Relaxed structures: Cd3Zn5S5Se3

In Cd3Zn5S5Se3, one Se atom in 6 (next to 2 Cd and 2 Zn) was replaced by P, As or Br. All runs used one cell of 32 atoms, in which the atoms and the lattice relaxed.

Cd3Zn5S5Se3 (started in Cm), relaxed in HSE06:
32
Lattice="-0.0005 -8.0015 -0.0004 -1.8108 4.001 6.7614 -11.874 1.9994 -6.7096" pbc="T T T"
Cd -11.991 -4.003 -5.569
Cd -11.991 -0.002 -5.569
S -9.538 -4.001 -4.926
S -9.538 0 -4.926
Zn -9.231 -2 -3.624
Zn -9.231 2 -3.623
S -7.018 -6.002 -2.869
S -7.018 -2.001 -2.869
Se -10.686 -2.001 -1.597
Se -10.685 2 -1.597
Zn -6.746 -2.001 -0.527
Zn -6.746 2 -0.527
Zn -10.123 0 -0.236
Zn -10.123 4 -0.235
S -4.442 -2 0.142
S -4.441 2.001 0.143
S -7.805 -4.002 0.257
S -7.804 -0.001 0.257
Zn -3.906 -4 1.325
Zn -3.905 0 1.326
Se -1.527 -4.002 2.073
Se -1.527 -0.001 2.073
Cd -7.754 -0.001 2.8
Cd -7.753 4 2.8
Se -5.207 -4 3.375
Se -5.207 0.001 3.376
Zn -1.229 -4.001 4.516
Zn -1.229 0 4.516
Cd -4.645 -2 4.933
Cd -4.645 2.001 4.933
S -2.152 -2 5.382
S -2.151 2 5.382

P substituting for Se (next to 2 Cd and 2 Zn) in Cd3Zn5S5Se3 (Cm), 1 in 6, relaxed in r2SCAN:
32
Lattice="0.0001 -7.8351 -0.0001 -1.8202 3.9176 6.7439 -11.8628 1.9588 -6.6735" pbc="T T T"
Cd -11.982 -3.779 -5.503
Cd -11.982 -0.139 -5.503
S -9.516 -3.915 -4.924
S -9.516 -0.002 -4.923
Zn -9.212 -1.96 -3.596
Zn -9.231 1.96 -3.611
S -7.041 -5.873 -2.824
S -7.025 -1.962 -2.82
Se -10.692 -1.958 -1.609
Se -10.698 1.958 -1.614
Zn -6.742 -1.961 -0.502
Zn -6.743 1.961 -0.506
Zn -10.121 -0.002 -0.237
Zn -10.123 3.92 -0.239
S -4.456 -1.968 0.155
S -4.457 1.968 0.152
S -7.824 -3.918 0.267
S -7.819 0.001 0.269
Zn -3.911 0.001 1.322
Zn -3.783 -3.918 1.362
Se -1.522 0 2.046
P -1.58 -3.918 2.107
Cd -7.75 -0.003 2.799
Cd -7.764 3.921 2.798
Se -5.219 -3.917 3.339
Se -5.203 0 3.363
Zn -1.235 -3.918 4.41
Zn -1.25 0 4.497
Cd -4.638 -1.975 4.966
Cd -4.64 1.975 4.966
S -2.149 -1.966 5.381
S -2.15 1.966 5.382

P substituting for Se (next to 2 Cd and 2 Zn) in Cd3Zn5S5Se3 (Cm), 1 in 6, relaxed in PBEsol:
32
Lattice="0.0002 -7.7708 -0.0001 -1.8026 3.8855 6.6989 -11.7795 1.9429 -6.6375" pbc="T T T"
Cd -11.896 -3.74 -5.475
Cd -11.896 -0.145 -5.474
S -9.454 -3.883 -4.898
S -9.453 -0.003 -4.897
Zn -9.152 -1.944 -3.579
Zn -9.172 1.944 -3.595
S -6.993 -5.824 -2.812
S -6.975 -1.946 -2.807
Se -10.619 -1.942 -1.603
Se -10.625 1.942 -1.608
Zn -6.689 -1.944 -0.502
Zn -6.69 1.944 -0.507
Zn -10.047 -0.002 -0.237
Zn -10.049 3.888 -0.238
S -4.418 -1.952 0.144
S -4.419 1.953 0.142
S -7.764 -3.886 0.266
S -7.759 0.001 0.267
Zn -3.748 -3.886 1.336
Zn -3.864 0.001 1.303
Se -1.5 0 2.033
P -1.567 -3.886 2.101
Cd -7.688 -0.003 2.777
Cd -7.705 3.889 2.777
Se -5.177 -3.885 3.304
Se -5.16 0 3.331
Zn -1.229 -3.886 4.39
Zn -1.247 0 4.469
Cd -4.6 -1.96 4.926
Cd -4.602 1.96 4.926
S -2.137 -1.951 5.354
S -2.138 1.951 5.354

P substituting for Se (next to 2 Cd and 2 Zn) in Cd3Zn5S5Se3 (Cm), 1 in 6, relaxed in r2SCAN+D3(BJ)-ATM:
32
Lattice="0.0001 -7.7973 -0.0001 -1.8146 3.8988 6.7175 -11.8221 1.9494 -6.6462" pbc="T T T"
Cd -11.937 -3.758 -5.477
Cd -11.937 -0.141 -5.477
S -9.48 -3.897 -4.907
S -9.48 -0.002 -4.906
Zn -9.181 -1.951 -3.583
Zn -9.2 1.951 -3.597
S -7.019 -5.845 -2.81
S -7.002 -1.953 -2.806
Se -10.658 -1.948 -1.607
Se -10.664 1.949 -1.611
Zn -6.719 -1.951 -0.497
Zn -6.72 1.951 -0.501
Zn -10.086 -0.002 -0.238
Zn -10.089 3.901 -0.24
S -4.443 -1.959 0.154
S -4.445 1.959 0.153
S -7.799 -3.9 0.267
S -7.794 0.001 0.269
Zn -3.895 0 1.318
Zn -3.772 -3.898 1.355
Se -1.517 0 2.034
P -1.578 -3.899 2.099
Cd -7.721 -0.003 2.79
Cd -7.739 3.902 2.788
Se -5.203 -3.896 3.325
Se -5.184 -0.002 3.352
Zn -1.232 -3.899 4.393
Zn -1.249 0 4.475
Cd -4.62 -1.967 4.955
Cd -4.623 1.967 4.951
S -2.14 -1.957 5.363
S -2.142 1.957 5.363

P substituting for Se (next to 2 Cd and 2 Zn) in Cd3Zn5S5Se3 (Cm), 1 in 6, relaxed in HSE06:
32
Lattice="-0.0007 -7.8932 -0.0003 -1.8196 3.9468 6.7719 -11.911 1.972 -6.7144" pbc="T T T"
Cd -12.031 -3.824 -5.561
Cd -12.03 -0.126 -5.559
S -9.572 -3.944 -4.948
S -9.572 -0.004 -4.946
Zn -9.25 -1.975 -3.615
Zn -9.266 1.973 -3.632
S -7.059 -5.919 -2.858
S -7.044 -1.977 -2.853
Se -10.726 -1.973 -1.61
Se -10.729 1.972 -1.615
Zn -6.765 -1.977 -0.516
Zn -6.766 1.975 -0.52
Zn -10.152 -0.003 -0.236
Zn -10.155 3.948 -0.237
S -4.458 -5.911 0.136
S -4.458 -1.982 0.143
S -7.844 -3.949 0.273
S -7.839 0 0.275
Zn -3.938 0.002 1.318
Zn -3.815 -3.949 1.359
P -1.581 -3.947 2.119
Se -1.52 0 2.062
Cd -7.767 -0.003 2.811
Cd -7.778 3.948 2.81
Se -5.233 -3.95 3.356
Se -5.219 0.004 3.375
Zn -1.226 -3.947 4.446
Zn -1.241 0 4.531
Cd -4.664 -1.986 4.948
Cd -4.664 1.987 4.958
S -2.168 -1.978 5.4
S -2.167 1.978 5.402

As substituting for Se (next to 2 Cd and 2 Zn) in Cd3Zn5S5Se3 (Cm), 1 in 6, relaxed in r2SCAN:
32
Lattice="0.0002 -7.8575 -0.0006 -1.8169 3.9293 6.7485 -11.9136 1.9641 -6.697" pbc="T T T"
Cd -11.994 -3.833 -5.54
Cd -11.987 -0.097 -5.539
S -9.542 -3.93 -4.935
S -9.536 0.002 -4.933
Zn -9.248 -1.968 -3.612
Zn -9.255 1.967 -3.617
S -7.068 -5.886 -2.84
S -7.062 -1.972 -2.838
Zn -13.118 -1.964 -2.211
Se -10.715 -1.964 -1.608
Se -10.734 1.964 -1.624
Zn -6.778 -1.961 -0.521
Zn -6.773 1.961 -0.522
Zn -10.143 0.003 -0.245
Zn -10.139 3.926 -0.247
S -4.491 -1.959 0.129
S -4.488 1.96 0.129
S -7.843 -3.931 0.258
S -7.847 0.002 0.264
Zn -3.9 -3.928 1.32
Zn -3.936 0 1.315
Se -1.53 -0.002 2.043
As -1.614 -3.927 2.1
Cd -7.757 -0.001 2.799
Cd -7.795 3.93 2.796
Se -5.253 -3.928 3.344
Se -5.211 0.001 3.363
Zn -1.236 0 4.496
Cd -4.649 -1.981 4.95
Cd -4.651 1.982 4.952
S -2.151 -1.965 5.379
S -2.152 1.966 5.38

As substituting for Se (next to 2 Cd and 2 Zn) in Cd3Zn5S5Se3 (Cm), 1 in 6, relaxed in PBEsol:
32
Lattice="0.0002 -7.7899 -0.0004 -1.7993 3.8954 6.7045 -11.8305 1.9474 -6.6621" pbc="T T T"
Cd -11.909 -3.789 -5.51
Cd -11.9 -0.106 -5.509
S -9.479 -3.897 -4.911
S -9.471 0.002 -4.909
Zn -9.189 -1.951 -3.599
Zn -9.196 1.951 -3.602
S -7.018 -5.834 -2.828
S -7.012 -1.956 -2.827
Se -10.64 -1.947 -1.604
Se -10.66 1.948 -1.619
Zn -6.726 -1.943 -0.522
Zn -6.72 1.943 -0.523
Zn -10.07 0.004 -0.246
Zn -10.064 3.892 -0.248
S -4.453 -1.941 0.117
S -4.449 1.942 0.117
S -7.781 -3.898 0.258
S -7.787 0.003 0.261
Zn -3.868 -3.894 1.292
Zn -3.887 0 1.297
Se -1.509 -0.002 2.032
As -1.606 -3.892 2.099
Cd -7.697 -0.001 2.775
Cd -7.736 3.896 2.775
Se -5.211 -3.895 3.31
Se -5.169 0.001 3.331
Zn -1.2 -3.895 4.47
Zn -1.233 0.001 4.47
Cd -4.609 -1.964 4.912
Cd -4.611 1.965 4.914
S -2.141 -1.948 5.355
S -2.142 1.948 5.356

As substituting for Se (next to 2 Cd and 2 Zn) in Cd3Zn5S5Se3 (Cm), 1 in 6, relaxed in r2SCAN+D3(BJ)-ATM:
32
Lattice="0.0002 -7.819 -0.0006 -1.811 3.9101 6.721 -11.8727 1.9545 -6.6692" pbc="T T T"
Cd -11.949 -3.811 -5.514
Cd -11.941 -0.099 -5.513
S -9.507 -3.911 -4.918
S -9.499 0.002 -4.915
Zn -9.216 -1.958 -3.599
Zn -9.224 1.958 -3.603
S -7.045 -5.856 -2.825
S -7.038 -1.963 -2.824
Zn -13.074 -1.954 -2.202
Se -10.68 -1.954 -1.605
Se -10.7 1.955 -1.621
Zn -6.755 -1.951 -0.516
Zn -6.749 1.951 -0.517
Zn -10.109 0.003 -0.246
Zn -10.104 3.907 -0.249
S -4.479 -1.95 0.129
S -4.475 1.95 0.129
S -7.818 -3.912 0.258
S -7.822 0.003 0.263
Zn -3.89 -3.909 1.313
Zn -3.92 0 1.311
Se -1.525 -0.002 2.031
As -1.613 -3.907 2.091
Cd -7.727 -0.001 2.789
Cd -7.769 3.911 2.785
Se -5.237 -3.909 3.33
Se -5.191 0.001 3.352
Zn -1.235 0.001 4.474
Cd -4.631 -1.972 4.936
Cd -4.633 1.973 4.938
S -2.143 -1.956 5.36
S -2.144 1.957 5.36

As substituting for Se (next to 2 Cd and 2 Zn) in Cd3Zn5S5Se3 (Cm), 1 in 6, relaxed in HSE06:
32
Lattice="-0.0005 -7.9012 -0.0004 -1.8194 3.9508 6.787 -11.9565 1.9742 -6.7419" pbc="T T T"
Cd -12.041 -3.863 -5.599
Cd -12.035 -0.09 -5.599
S -9.593 -3.952 -4.964
S -9.587 0 -4.962
Zn -9.286 -1.979 -3.634
Zn -9.29 1.977 -3.64
S -7.084 -5.92 -2.871
S -7.079 -1.983 -2.87
Zn -13.162 -1.976 -2.216
Se -10.746 -1.976 -1.609
Se -10.763 1.975 -1.626
Zn -6.799 -1.973 -0.532
Zn -6.794 1.971 -0.533
Zn -10.176 0.002 -0.24
Zn -10.171 3.947 -0.241
S -4.49 -1.97 0.117
S -4.488 1.97 0.116
S -7.863 -3.954 0.27
S -7.866 0.001 0.274
Zn -3.922 -3.95 1.321
Zn -3.95 0 1.316
As -1.615 -3.949 2.127
Se -1.523 -0.001 2.064
Cd -7.78 -0.001 2.815
Cd -7.812 3.95 2.815
Se -5.269 -3.95 3.365
Se -5.228 0.001 3.377
Zn -1.232 0 4.534
Cd -4.672 -1.989 4.954
Cd -4.673 1.989 4.956
S -2.172 -1.973 5.412
S -2.172 1.973 5.413

Br substituting for Se (next to 2 Cd and 2 Zn) in Cd3Zn5S5Se3 (Cm), 1 in 6, relaxed in r2SCAN:
32
Lattice="-0.0005 -7.9599 0.0002 -1.8106 3.9797 6.7715 -12.0177 1.9894 -6.7588" pbc="T T T"
Cd -12.041 -4.095 -5.643
Cd -12.033 0.119 -5.643
S -9.617 -3.982 -4.957
S -9.609 -0.004 -4.958
Zn -9.314 -1.993 -3.664
Zn -9.297 1.988 -3.649
S -7.106 -5.969 -2.885
S -7.122 -1.991 -2.887
Zn -13.169 1.991 -2.231
Zn -13.179 -1.991 -2.033
Se -10.768 -1.994 -1.624
Se -10.771 1.989 -1.635
Zn -6.855 -1.979 -0.561
Zn -6.847 1.978 -0.561
Zn -10.201 0.008 -0.256
Zn -10.187 3.968 -0.253
S -4.536 -1.966 0.091
S -4.529 1.965 0.092
S -7.881 -3.982 0.236
S -7.901 0.001 0.233
Zn -4.262 -3.98 1.209
Zn -3.97 -0.001 1.306
Br -1.601 -3.977 2.096
Se -1.577 0 2.091
Cd -7.826 0.003 2.781
Cd -7.825 3.976 2.79
Se -5.266 0.002 3.344
Se -5.261 -3.98 3.378
Cd -4.666 -1.967 4.933
Cd -4.666 1.97 4.935
S -2.149 -1.972 5.377
S -2.15 1.972 5.378

Br substituting for Se (next to 2 Cd and 2 Zn) in Cd3Zn5S5Se3 (Cm), 1 in 6, relaxed in PBEsol:
32
Lattice="-0.0014 -7.9062 0.0001 -1.7919 3.9527 6.7191 -11.9231 1.9745 -6.7135" pbc="T T T"
Cd -11.95 -4.07 -5.609
Cd -11.942 0.118 -5.609
S -9.55 -3.956 -4.922
S -9.543 -0.006 -4.923
Zn -9.249 -1.98 -3.64
Zn -9.231 1.972 -3.63
S -7.049 -5.93 -2.872
S -7.064 -1.977 -2.874
Zn -13.066 1.976 -2.21
Zn -13.081 -1.979 -2.035
Se -10.683 -1.982 -1.611
Se -10.685 1.975 -1.623
Zn -6.796 -1.968 -0.559
Zn -6.788 1.966 -0.559
Zn -10.121 0.006 -0.253
Zn -10.107 3.941 -0.25
S -4.493 -1.953 0.085
S -4.487 1.951 0.086
S -7.814 -3.956 0.234
S -7.833 0 0.231
Zn -4.187 -3.954 1.198
Zn -3.929 -0.002 1.283
Br -1.583 -3.95 2.081
Se -1.562 0 2.08
Cd -7.763 0.002 2.757
Cd -7.755 3.949 2.765
Se -5.212 -3.953 3.348
Se -5.221 0.001 3.312
Cd -4.629 -1.953 4.889
Cd -4.63 1.955 4.891
S -2.14 -1.957 5.338
S -2.14 1.958 5.339

Br substituting for Se (next to 2 Cd and 2 Zn) in Cd3Zn5S5Se3 (Cm), 1 in 6, relaxed in r2SCAN+D3(BJ)-ATM:
32
Lattice="-0.0005 -7.9221 0.0002 -1.8067 3.9607 6.7408 -11.9746 1.98 -6.7236" pbc="T T T"
Cd -11.998 -4.069 -5.61
Cd -11.99 0.111 -5.61
S -9.58 -3.962 -4.934
S -9.573 -0.005 -4.935
Zn -9.281 -1.983 -3.645
Zn -9.264 1.978 -3.633
S -7.081 -5.941 -2.866
S -7.097 -1.981 -2.868
Zn -13.123 1.981 -2.223
Zn -13.135 -1.982 -2.027
Se -10.731 -1.985 -1.618
Se -10.735 1.98 -1.631
Zn -6.831 -1.97 -0.552
Zn -6.823 1.969 -0.552
Zn -10.167 0.008 -0.255
Zn -10.152 3.95 -0.251
S -4.524 -1.957 0.095
S -4.517 1.955 0.096
S -7.855 -3.963 0.239
S -7.876 0.001 0.234
Zn -4.234 -3.961 1.212
Zn -3.959 -0.001 1.302
Br -1.61 -3.958 2.081
Se -1.576 0 2.075
Cd -7.802 0.003 2.771
Cd -7.797 3.958 2.781
Se -5.251 0.001 3.333
Se -5.243 -3.961 3.369
Cd -4.649 -1.957 4.921
Cd -4.65 1.959 4.924
S -2.141 -1.961 5.351
S -2.143 1.961 5.351

Br substituting for Se (next to 2 Cd and 2 Zn) in Cd3Zn5S5Se3 (Cm), 1 in 6, relaxed in HSE06:
32
Lattice="-0.0006 -8.0069 -0.0017 -1.8134 4.0048 6.8007 -12.0622 1.9994 -6.7933" pbc="T T T"
Cd -12.102 -4.089 -5.685
Cd -12.092 0.08 -5.685
S -9.672 -4.005 -4.986
S -9.664 0.001 -4.983
Zn -9.355 -2.005 -3.685
Zn -9.329 2.004 -3.666
S -7.117 -6.002 -2.915
S -7.142 -2.011 -2.919
Zn -13.217 1.998 -2.252
Zn -13.237 -2.005 -2.052
Se -10.809 -2.003 -1.627
Se -10.806 2.002 -1.637
Zn -6.872 -1.993 -0.572
Zn -6.86 1.988 -0.568
Zn -10.234 0.007 -0.253
Zn -10.223 3.994 -0.252
S -4.542 -1.976 0.085
S -4.532 1.984 0.091
S -7.906 -4.01 0.241
S -7.921 0 0.24
Zn -4.293 -3.998 1.218
Zn -3.96 0.001 1.313
Br -1.631 -4 2.119
Se -1.543 -0.005 2.085
Cd -7.829 0.002 2.794
Cd -7.855 3.997 2.803
Se -5.295 -4.002 3.397
Se -5.267 0.005 3.363
Cd -4.682 -1.983 4.94
Cd -4.68 1.989 4.945
S -2.162 -1.985 5.398
S -2.16 1.982 5.401
